Crystal record: CaTaO3 (Pm-3m)

This crystal was built from BaSnO3 (Pm-3m) by replacing Sn by Ta, then replacing Ba by Ca.

The geometry is from PBEsol (VASP, 520 eV cutoff) under symmetry constraints. Values from the machine-learned potential MACE-MPA-0 follow a separate relaxation.

Computing times, on virtual CPUs of a shared server
Method | k-points | One run
PBEsol (VASP) | 8×8×8 | 41 s on 1 CPU
MACE-MPA-0 | n/a | under 1 s on 1 CPU
One run is the wall time to compute the 5-atom cell from scratch, at fixed geometry with those k-points, plus any analysis of its bands, orbitals and charges, which differs between methods.

A machine-learned potential finds that this structure, once disturbed, distorts and gains at least 65 meV per atom. The density of states is a broadened average over interpolated bands, and can be 20% or more from the value at the Fermi level itself. PBEsol: This metal's shear constants change too much with the k-mesh or smearing to give.

The crystal is cubic (Pm-3m). Its primitive cell in POSCAR format:
CaTaO3
1.0
3.987 0 0
0 3.987 0
0 0 3.987
O Ta Ca
3 1 1
Direct
0 0.5 0
0 0 0.5
0.5 0 0
0 0 0
0.5 0.5 0.5

Property | PBEsol | MACE-MPA-0
Formation energy (eV/atom) | −2.877 | −2.920
Volume per atom (Å³) | 12.68 | 13.00
Bulk modulus (GPa) | 203 | 194
Density of states at E_F (states/eV per atom) | 0.23 | n/a
Highest phonon at Γ (cm⁻¹) | 684 | 608

It has no band gap in PBEsol, and the states at the Fermi level are mainly Ta d.

At 0 K, PBEsol finds it unstable, with imaginary vibration at the zone centre (down to 84i cm⁻¹).